Relaxed structures: MgSiO3

The amount of Br in MgSiO3 was varied, by putting it in place of one O atom in cells of 70, 40 and 10 atoms. In each cell the atoms and the lattice relaxed.

Br substituting for O in MgSiO3 (R-3), 4.17% Br, spin-polarized, relaxed in HSE06:
40
Lattice="0.0967 -5.8609 -4.8097 -4.7198 2.7744 -4.5259 4.7704 2.6929 -4.627" pbc="T T T"
Mg 0.184 -0.323 -12.126
O 0.768 0.681 -10.488
O 1.057 -1.705 -10.367
O -1.318 -0.564 -10.376
Si 0.232 -0.528 -9.455
Si -2.22 -1.763 -9.442
Si 2.548 -1.771 -9.444
Si 0.035 2.984 -9.381
O -2.809 -3.053 -8.364
O 1.928 -3.104 -8.391
O -0.757 -1.633 -8.41
O 3.943 -1.541 -8.369
O 1.669 -0.565 -8.387
O -3.142 -0.552 -8.269
O 1.516 2.918 -8.176
O -0.814 3.948 -8.209
Br -0.733 1.033 -7.984
Mg 0.174 -3.073 -7.474
Mg 2.401 1.182 -7.525
Mg -3.045 1.146 -7.342
Mg -2.244 -1.594 -6.564
Mg 2.607 -1.569 -6.542
Mg 0.025 2.759 -6.433
O 0.97 -4.192 -5.791
O 3.179 0.253 -5.761
O -1.293 -3.169 -5.741
O 0.725 -1.592 -5.658
O 0.912 1.169 -5.609
O -3.791 1.428 -5.58
O 3.016 2.716 -5.561
O -1.707 2.686 -5.505
O -1.525 0.018 -5.448
Si 0.109 -3.017 -4.669
Si 0.059 -0.128 -4.736
Si 2.346 1.374 -4.558
Si -2.261 1.385 -4.421
O 1.465 0.11 -3.652
O -0.417 -1.545 -3.636
O -0.781 1.127 -3.531
Mg -0.067 0.192 -1.877

Br substituting for O in MgSiO3 (R-3), 4.17% Br, spin-polarized, relaxed in PBEsol:
40
Lattice="0.0951 -5.8577 -4.8032 -4.744 2.7832 -4.5344 4.7976 2.7056 -4.6359" pbc="T T T"
Mg 0.184 -0.301 -12.136
O 0.767 0.745 -10.49
O 1.068 -1.662 -10.392
O -1.318 -0.54 -10.397
Si -2.231 -1.745 -9.457
Si 2.565 -1.747 -9.459
Si 0.234 -0.492 -9.457
Si 0.033 2.96 -9.392
O 1.941 -3.077 -8.386
O -2.821 -3.037 -8.356
O -0.759 -1.623 -8.421
O 3.968 -1.523 -8.372
O 1.684 -0.539 -8.389
O -3.149 -0.535 -8.279
O 1.521 2.926 -8.174
O -0.816 3.959 -8.215
Br -0.728 1.034 -7.968
Mg 0.173 -3.064 -7.474
Mg 2.421 1.205 -7.514
Mg -3.039 1.163 -7.336
Mg -2.249 -1.586 -6.58
Mg 2.602 -1.567 -6.569
Mg 0.03 2.784 -6.442
O 0.976 -4.186 -5.8
O -1.299 -3.164 -5.752
O 3.187 0.244 -5.767
O 0.719 -1.584 -5.671
O 0.917 1.183 -5.616
O -3.815 1.419 -5.576
O 3.026 2.72 -5.583
O -1.543 0.021 -5.456
O -1.725 2.689 -5.532
Si 0.11 -3.007 -4.665
Si 0.055 -0.115 -4.738
Si 2.363 1.378 -4.556
Si -2.283 1.386 -4.425
O -0.414 -1.536 -3.622
O 1.472 0.121 -3.641
O -0.786 1.133 -3.535
Mg -0.068 0.179 -1.878

Br substituting for O in MgSiO3 (R-3), 4.17% Br, spin-polarized, relaxed in r2SCAN:
40
Lattice="0.096 -5.8666 -4.7988 -4.7304 2.7833 -4.524 4.7775 2.7005 -4.6219" pbc="T T T"
Mg 0.178 -0.317 -12.105
O 0.774 0.69 -10.475
O 1.056 -1.699 -10.354
O -1.32 -0.558 -10.372
Si -2.226 -1.758 -9.438
Si 2.551 -1.767 -9.435
Si 0.233 -0.518 -9.438
Si 0.03 2.994 -9.377
O 1.928 -3.101 -8.372
O -0.763 -1.629 -8.395
O 3.949 -1.541 -8.352
O 1.673 -0.559 -8.368
O -2.817 -3.046 -8.346
O -3.151 -0.54 -8.257
O 1.515 2.932 -8.159
O -0.818 3.96 -8.197
Br -0.739 1.048 -7.979
Mg 2.401 1.194 -7.498
Mg 0.171 -3.067 -7.45
Mg -3.044 1.156 -7.324
Mg -2.247 -1.595 -6.57
Mg 2.606 -1.57 -6.553
Mg 0.027 2.772 -6.437
O 0.971 -4.199 -5.784
O 3.179 0.249 -5.751
O -1.296 -3.171 -5.734
O 0.722 -1.592 -5.658
O 0.912 1.176 -5.608
O -3.804 1.441 -5.57
O 3.021 2.72 -5.562
O -1.711 2.693 -5.508
O -1.533 0.019 -5.446
Si 0.108 -3.019 -4.654
Si 0.056 -0.126 -4.737
Si 2.347 1.377 -4.546
Si -2.268 1.393 -4.41
O -0.421 -1.542 -3.622
O 1.463 0.114 -3.64
O -0.785 1.141 -3.526
Mg -0.066 0.189 -1.887

Br substituting for O in MgSiO3 (R-3), 4.17% Br, spin-polarized, relaxed in r2SCAN+D3(BJ):
40
Lattice="0.0947 -5.8407 -4.7672 -4.7155 2.7752 -4.5004 4.7653 2.6957 -4.5989" pbc="T T T"
Mg 0.178 -0.309 -12.033
O 0.776 0.705 -10.415
O 1.056 -1.68 -10.301
O -1.315 -0.546 -10.321
Si 2.547 -1.75 -9.386
Si -2.219 -1.743 -9.389
Si 0.235 -0.503 -9.382
Si 0.031 2.981 -9.328
O 1.923 -3.078 -8.318
O -2.807 -3.025 -8.29
O -0.759 -1.617 -8.345
O 3.942 -1.529 -8.303
O 1.672 -0.545 -8.315
O -3.137 -0.528 -8.209
O 1.513 2.926 -8.107
O -0.814 3.95 -8.149
Br -0.735 1.051 -7.937
Mg 0.17 -3.049 -7.399
Mg 2.392 1.2 -7.445
Mg -3.021 1.159 -7.27
Mg -2.238 -1.586 -6.543
Mg 2.594 -1.562 -6.527
Mg 0.03 2.771 -6.408
O 0.967 -4.181 -5.753
O -1.294 -3.155 -5.704
O 3.17 0.244 -5.72
O 0.717 -1.582 -5.631
O 0.911 1.176 -5.582
O -3.796 1.442 -5.532
O -1.707 2.684 -5.489
O 3.013 2.71 -5.54
O -1.535 0.021 -5.422
Si 0.053 -0.121 -4.713
Si 0.107 -3.002 -4.621
Si 2.342 1.374 -4.517
Si -2.265 1.39 -4.385
O -0.422 -1.531 -3.595
O 1.459 0.116 -3.614
O -0.781 1.142 -3.51
Mg -0.065 0.185 -1.885

Br substituting for O in MgSiO3 (R-3), 16.7% Br, spin-polarized, relaxed in HSE06:
10
Lattice="-7.6184 0.8326 1.3394 4.5259 -4.31 -1.1619 2.3118 1.4212 4.7897" pbc="T T T"
Si -2.735 -1.31 0.48
O -4.207 -1.768 1.184
Br 1.571 -0.646 1.336
O -1.677 -1.096 1.645
Mg -0.119 -2.134 2.543
Mg -1.429 0.569 2.761
O 3.94 -2.699 3.33
Si 4.26 -1.126 3.769
O -0.335 -0.764 3.936
O -3.173 0.693 3.852

Br substituting for O in MgSiO3 (R-3), 16.7% Br, spin-polarized, relaxed in PBEsol:
10
Lattice="-7.5706 0.8442 1.2789 4.4998 -4.3209 -1.1264 2.3324 1.4225 4.7839" pbc="T T T"
Si -2.703 -1.312 0.464
O -4.178 -1.781 1.164
Br 1.566 -0.647 1.244
O -1.646 -1.109 1.646
Mg -0.092 -2.145 2.518
Mg -1.394 0.576 2.748
O 3.936 -2.7 3.354
Si 4.232 -1.115 3.826
O -3.15 0.708 3.824
O -0.263 -0.747 3.893

Br substituting for O in MgSiO3 (R-3), 16.7% Br, spin-polarized, relaxed in r2SCAN:
10
Lattice="-7.57 0.8463 1.306 4.5005 -4.3288 -1.1464 2.3163 1.4286 4.7896" pbc="T T T"
Si -2.713 -1.308 0.467
O -4.187 -1.767 1.168
Br 1.57 -0.637 1.323
O -1.66 -1.094 1.64
Mg -0.106 -2.14 2.536
Mg -1.397 0.576 2.747
O 3.94 -2.71 3.325
Si 4.236 -1.134 3.78
O -3.142 0.706 3.834
O -0.307 -0.762 3.926

Br substituting for O in MgSiO3 (R-3), 16.7% Br, spin-polarized, relaxed in r2SCAN+D3(BJ):
10
Lattice="-7.4879 0.8611 1.255 4.4565 -4.3354 -1.1185 2.3179 1.4295 4.773" pbc="T T T"
Si -2.676 -1.302 0.449
O -4.147 -1.765 1.142
Br 1.568 -0.627 1.281
O -1.633 -1.092 1.628
Mg -0.082 -2.136 2.511
Mg -1.358 0.576 2.725
O 3.925 -2.712 3.323
Si 4.193 -1.137 3.795
O -3.099 0.721 3.802
O -0.259 -0.75 3.891
